Crystal record: Sr4Hf4Pb4BiAs (P1)

Sr4Hf4Pb4BiAs was built from Sr2Hf2Pb2Bi (Cc; itself made from La4Pb2Bi by substitution) by replacing 50% of the Bi by As in an ordered pattern.

Structure relaxed by PBE in the program VASP. Relaxed separately: the machine-learned potential PET-OMAD-S.

Computing times, on virtual CPUs of a shared server
Method | k-points | One run
PBE (VASP) | 4×4×6 | 3.6 min on 12 CPUs
MS2 (VASP) | 4×4×6 | 11 min on 16 CPUs
PET-OMAD-S | n/a | under 1 s on 1 CPU
One run is the wall time to compute the 14-atom cell from scratch, at fixed geometry with those k-points, plus any analysis of its bands, orbitals and charges, which differs between methods.

The density of states is a broadened average over interpolated bands, and can be 20% or more from the value at the Fermi level itself.

Triclinic, P1 (No. 1), with a = 6.522 Å, b = 8.590 Å, c = 8.770 Å, α = 108.4°, β = 107.6°, γ = 103.2°
Sr (0.358, 0.082, 0.574), (0.738, 0.847, 0.695), (0.807, 0.532, 0.018), (0.257, 0.677, 0.839)
Hf (0.622, 0.350, 0.362), (0.201, 0.268, 0.006), (0.120, 0.356, 0.347), (0.735, 0.978, 0.286)
Pb (0.145, 0.988, 0.142), (0.940, 0.242, 0.641), (0.640, 0.131, 0.012), (0.423, 0.637, 0.240)
As (0.511, 0.475, 0.638)
Bi (0.003, 0.688, 0.453)

Method | Formation energy (eV/atom) | Volume per atom (Å³) | Bulk modulus (GPa) | Density of states within 0.4 eV of E_F (states/eV per atom)
PBE | −0.324 | 29.64 | n/a | 0.66
PET-OMAD-S | −0.376 | 28.12 | 48 | n/a

It has no band gap in PBE, and the states at the Fermi level are mainly Hf d.

At 0 K, PET-OMAD-S finds no imaginary vibration in a supercell of 28 atoms. Its PBE energy of mixing from Sr2Hf2Pb2Bi and Sr2Hf2Pb2As in the Cc structure is −6 meV/atom.